Crystal record: In4GaAs2Bi3 (R3m)

In4GaAs2Bi3 was modelled from In4GaAs2Sb3 (R3m; itself made from InSb by substitution) by replacing Sb by Bi.

How was it computed?
Structure relaxed by r2SCAN in our DFT code. Relaxed separately: PBEsol (our DFT code).

Computing times, on virtual CPUs of a shared AMD EPYC server
Method | k-points | One run
r2SCAN (our DFT code) | 6×6×6 | 1.9 min on 1 CPU
PBEsol (our DFT code) | 6×6×6 | 73 s on 1 CPU
TPSS (VASP) | 6×6×6 | not given
TASK (VASP) | 6×6×6 | not given
HSE06 (VASP) | 3×3×3 | not given
HISS (our DFT code) | 4×4×4 | 89 s on 4 CPUs
One run is the wall time to compute the 10-atom cell from scratch, at fixed geometry with those k-points, plus any analysis of its bands, orbitals and charges, which differs between methods. Semilocal runs correct the energies, forces and stresses of HISS (our DFT code) for a coarse k-mesh, and a single run's time leaves them out.

For the thermal conductivity, force constants were fitted to randomly displaced supercells, with k-meshes of their own, for the phonons' Boltzmann equation with three-phonon, four-phonon and isotope scattering. The crystal is perfect, ordered and at its 0 K volume, and conduction and scattering by electrons are left out. With r2SCAN or PBEsol, half of about 90 measured crystals came within a fifth and nine in ten within a factor of 2, not counting the softest and most anharmonic, for which no value is given. Where a gap was too narrow for Born charges, long-range dipole forces are left out, which in tests changed a value by up to about 10%. A random alloy can conduct several times less than an ordered one, and tens of times less if its masses differ widely. A learned potential lacks long-range dipole forces, and is typically 10 to 25% from DFT.

Where are the atoms?
The crystal is trigonal (R3m). Its primitive cell in fractional coordinates:
a, b, c = 4.538, 4.538, 18.739 Å; α, β, γ = 90°, 96.95°, 120°
Ga 0.8055 0.4027 0.2082
As 0.0925 0.5463 0.6388
As 0.3026 0.1513 0.4539
In 0.9992 0.9996 0.9987
In 0.1874 0.5937 0.781
In 0.3983 0.1991 0.5974
In 0.6092 0.8046 0.4138
Bi 0.8952 0.9476 0.8428
Bi 0.5036 0.7518 0.2554
Bi 0.7067 0.3533 0.06

What does the calculation predict?
Property | r2SCAN | PBEsol
Formation energy (eV/atom) | −0.149 | −0.005
Volume per atom (Å³) | 33.09 | 32.64
Mean lattice thermal conductivity at 300 K (W/(m K)) | 3.2 | n/a
Bulk modulus (GPa) | n/a | 43

It has no band gap in r2SCAN. It has none in HISS either. With a new fit of force constants to other supercells, with denser k-meshes, and a denser mesh of phonons, r2SCAN gives a mean lattice thermal conductivity at 300 K of 3.6 W/(m K). The machine-learned potential PET-OMat-S disagrees on the mean lattice thermal conductivity at 300 K, giving 1.6 W/(m K).

What is known of its stability?
At 0 K, r2SCAN finds no imaginary vibration at the zone centre, though PBEsol finds a vibration that is very soft or unstable.